Relaxed structures: LaGa2Ge2

In LaGa2Ge2, a fraction x of the Ge atoms was replaced by Si. Every composition used one cell of 15 atoms with 6 of these sites, and the atoms and the lattice relaxed.

LaGa2Ge2 (P-3m1), relaxed in PBEsol:
{"group": "P-3m1", "cell": {"a": 4.383, "c": 6.668}, "sites": [["Ga", "2d", "1/3", "2/3", 0.655], ["Ge", "2d", "1/3", "2/3", 0.2735], ["La", "1a", 0, 0, 0]]}

LaGa2Ge2 (P-3m1), relaxed in HSE06:
{"group": "P-3m1", "cell": {"a": 4.414, "c": 6.768}, "sites": [["Ga", "2d", "1/3", "2/3", 0.3484], ["Ge", "2d", "1/3", "2/3", 0.7245], ["La", "1a", 0, 0, 0]]}

La3Ga6SiGe5 (R3), relaxed in PBEsol:
{"group": "R3", "cell": {"a": 7.561, "c": 20.011}, "sites": [["Ga", "3a", 0, 0, 0.1167], ["Ga", "3a", 0, 0, 0.4483], ["Ga", "3a", 0, 0, 0.7817], ["Ga", "9b", 0.0056, 0.3388, 0.8856], ["Ge", "3a", 0, 0, 0.5748], ["Ge", "3a", 0, 0, 0.9082], ["Ge", "9b", 0.0006, 0.3336, 0.7579], ["La", "9b", 0, 0.6679, 0.3328], ["Si", "3a", 0, 0, 0.2413]]}

La3Ga6SiGe5 (R3), relaxed in HSE06:
{"group": "R3", "cell": {"a": 7.615, "c": 20.303}, "sites": [["Ga", "3a", 0, 0, 0.1162], ["Ga", "3a", 0, 0, 0.451], ["Ga", "3a", 0, 0, 0.7829], ["Ga", "9b", 0.0054, 0.3386, 0.2177], ["Ge", "3a", 0, 0, 0.241], ["Ge", "3a", 0, 0, 0.9077], ["Ge", "9b", 0.0006, 0.3336, 0.0919], ["La", "9b", 0.0014, 0.6667, 0.3328], ["Si", "3a", 0, 0, 0.5741]]}

LaGa2SiGe (P3m1), relaxed in r2SCAN:
{"group": "P3m1", "cell": {"a": 4.346, "c": 6.816}, "sites": [["Ga", "1b", "1/3", "2/3", 0.6543], ["Ga", "1c", "2/3", "1/3", 0.3558], ["Ge", "1b", "1/3", "2/3", 0.2759], ["La", "1a", 0, 0, 0.9955], ["Si", "1c", "2/3", "1/3", 0.7185]]}

LaGa2SiGe (P3m1), relaxed in PBEsol:
{"group": "P3m1", "cell": {"a": 4.327, "c": 6.684}, "sites": [["Ga", "1b", "1/3", "2/3", 0.3506], ["Ga", "1c", "2/3", "1/3", 0.6596], ["Ge", "1c", "2/3", "1/3", 0.2736], ["La", "1a", 0, 0, 0.9956], ["Si", "1b", "1/3", "2/3", 0.7207]]}

LaGa2SiGe (P3m1), relaxed in HSE06:
{"group": "P3m1", "cell": {"a": 4.359, "c": 6.777}, "sites": [["Ga", "1b", "1/3", "2/3", 0.6461], ["Ga", "1c", "2/3", "1/3", 0.3445], ["Ge", "1c", "2/3", "1/3", 0.7245], ["La", "1a", 0, 0, 0.0046], ["Si", "1b", "1/3", "2/3", 0.2803]]}

La3Ga6Si5Ge (R3), relaxed in PBEsol:
{"group": "R3", "cell": {"a": 7.449, "c": 20.007}, "sites": [["Ga", "3a", 0, 0, 0.2185], ["Ga", "3a", 0, 0, 0.5518], ["Ga", "3a", 0, 0, 0.8868], ["Ga", "9b", 0.0055, 0.6721, 0.1154], ["Ge", "3a", 0, 0, 0.7594], ["La", "9b", 0.0011, 0.3334, 0.9995], ["Si", "3a", 0, 0, 0.0928], ["Si", "3a", 0, 0, 0.4262], ["Si", "9b", 0.0003, 0.6668, 0.2399]]}

La3Ga6Si5Ge (R3), relaxed in HSE06:
{"group": "R3", "cell": {"a": 7.505, "c": 20.274}, "sites": [["Ga", "3a", 0, 0, 0.2172], ["Ga", "3a", 0, 0, 0.5506], ["Ga", "3a", 0, 0, 0.8854], ["Ga", "9b", 0.0053, 0.6719, 0.1167], ["Ge", "3a", 0, 0, 0.7597], ["La", "9b", 0.0011, 0.3335, 0.9995], ["Si", "3a", 0, 0, 0.0932], ["Si", "3a", 0, 0, 0.4266], ["Si", "9b", 0.0002, 0.6667, 0.2396]]}

LaGa2Si2 (P-3m1), relaxed in PBEsol:
{"group": "P-3m1", "cell": {"a": 4.286, "c": 6.667}, "sites": [["Ga", "2d", "1/3", "2/3", 0.3444], ["La", "1a", 0, 0, 0], ["Si", "2d", "1/3", "2/3", 0.7196]]}

LaGa2Si2 (P-3m1), relaxed in HSE06:
{"group": "P-3m1", "cell": {"a": 4.318, "c": 6.754}, "sites": [["Ga", "2d", "1/3", "2/3", 0.3484], ["La", "1a", 0, 0, 0], ["Si", "2d", "1/3", "2/3", 0.7188]]}
